Relaxed structures: NiSi

In NiSi, one Ni atom in 16 was replaced by Mg, Cd or Bi. All runs used one cell of 32 atoms, in which the atoms and the lattice relaxed.

Mg substituting for Ni in NiSi (P213), 1 in 16, relaxed in r2SCAN:
{"group": "R3", "cell": {"a": 12.676, "c": 7.914}, "sites": [["Mg", "3a", 0, 0, 0.0958], ["Ni", "9b", 0.0019, 0.4996, 0.104], ["Ni", "9b", 0.017, 0.137, 0.6294], ["Ni", "9b", 0.0172, 0.6323, 0.6385], ["Ni", "9b", 0.0364, 0.2129, 0.9609], ["Ni", "9b", 0.1823, 0.4655, 0.9702], ["Si", "3a", 0, 0, 0.4143], ["Si", "9b", 0.0481, 0.3503, 0.1984], ["Si", "9b", 0.0564, 0.8471, 0.2082], ["Si", "9b", 0.1419, 0.1228, 0.8471], ["Si", "9b", 0.1469, 0.6994, 0.2024], ["Si", "9b", 0.1707, 0.3415, 0.7376]]}

Mg substituting for Ni in NiSi (P213), 1 in 16, relaxed in PBEsol:
{"group": "R3", "cell": {"a": 12.678, "c": 7.919}, "sites": [["Mg", "3a", 0, 0, 0.5971], ["Ni", "9b", 0.0014, 0.4994, 0.6032], ["Ni", "9b", 0.0173, 0.1375, 0.1298], ["Ni", "9b", 0.0179, 0.6327, 0.1377], ["Ni", "9b", 0.0367, 0.2134, 0.4614], ["Ni", "9b", 0.1826, 0.4654, 0.4707], ["Si", "3a", 0, 0, 0.9154], ["Si", "9b", 0.0481, 0.3504, 0.6982], ["Si", "9b", 0.0562, 0.8471, 0.708], ["Si", "9b", 0.1409, 0.1214, 0.3476], ["Si", "9b", 0.1464, 0.6988, 0.7015], ["Si", "9b", 0.1705, 0.3415, 0.2378]]}

Cd substituting for Ni in NiSi (P213), 1 in 16, relaxed in r2SCAN:
{"group": "R3", "cell": {"a": 12.765, "c": 7.902}, "sites": [["Cd", "3a", 0, 0, 0.0969], ["Ni", "9b", 0.0012, 0.4973, 0.1046], ["Ni", "9b", 0.0163, 0.1397, 0.6316], ["Ni", "9b", 0.0175, 0.6328, 0.6382], ["Ni", "9b", 0.0361, 0.2142, 0.9605], ["Ni", "9b", 0.1842, 0.4664, 0.9729], ["Si", "3a", 0, 0, 0.4249], ["Si", "9b", 0.0466, 0.348, 0.1979], ["Si", "9b", 0.0601, 0.8449, 0.2068], ["Si", "9b", 0.1445, 0.127, 0.8421], ["Si", "9b", 0.147, 0.6967, 0.1993], ["Si", "9b", 0.17, 0.3408, 0.7388]]}

Cd substituting for Ni in NiSi (P213), 1 in 16, relaxed in PBEsol:
{"group": "R3", "cell": {"a": 12.769, "c": 7.896}, "sites": [["Cd", "3a", 0, 0, 0.5983], ["Ni", "9b", 0.0008, 0.4972, 0.6035], ["Ni", "9b", 0.0169, 0.141, 0.132], ["Ni", "9b", 0.0186, 0.6332, 0.1373], ["Ni", "9b", 0.0363, 0.2146, 0.4607], ["Ni", "9b", 0.1848, 0.4667, 0.4736], ["Si", "3a", 0, 0, 0.9264], ["Si", "9b", 0.0466, 0.3479, 0.6975], ["Si", "9b", 0.0593, 0.845, 0.7066], ["Si", "9b", 0.1433, 0.125, 0.3428], ["Si", "9b", 0.1464, 0.6962, 0.6988], ["Si", "9b", 0.1701, 0.3413, 0.2389]]}

Bi substituting for Ni in NiSi (P213), 1 in 16, relaxed in r2SCAN:
{"group": "R3", "cell": {"a": 12.175, "c": 9.162}, "sites": [["Bi", "3a", 0, 0, 0.5485], ["Ni", "9b", 0.009, 0.4936, 0.5954], ["Ni", "9b", 0.0093, 0.1321, 0.1257], ["Ni", "9b", 0.025, 0.6362, 0.1965], ["Ni", "9b", 0.0379, 0.2211, 0.4016], ["Ni", "9b", 0.1824, 0.4609, 0.5198], ["Si", "3a", 0, 0, 0.9246], ["Si", "9b", 0.0092, 0.3916, 0.3544], ["Si", "9b", 0.0356, 0.8397, 0.7458], ["Si", "9b", 0.1316, 0.6914, 0.7199], ["Si", "9b", 0.1577, 0.3458, 0.1992], ["Si", "9b", 0.1602, 0.146, 0.3175]]}

Bi substituting for Ni in NiSi (P213), 1 in 16, relaxed in PBEsol:
{"group": "R3", "cell": {"a": 12.222, "c": 9.014}, "sites": [["Bi", "3a", 0, 0, 0.0553], ["Ni", "9b", 0.0075, 0.493, 0.0925], ["Ni", "9b", 0.0108, 0.134, 0.6272], ["Ni", "9b", 0.0257, 0.6337, 0.6899], ["Ni", "9b", 0.0383, 0.2216, 0.9068], ["Ni", "9b", 0.1824, 0.4616, 0.0177], ["Si", "3a", 0, 0, 0.4254], ["Si", "9b", 0.0089, 0.3903, 0.8522], ["Si", "9b", 0.0354, 0.8391, 0.2425], ["Si", "9b", 0.1319, 0.6904, 0.2178], ["Si", "9b", 0.1572, 0.1412, 0.8212], ["Si", "9b", 0.1614, 0.3481, 0.7052]]}
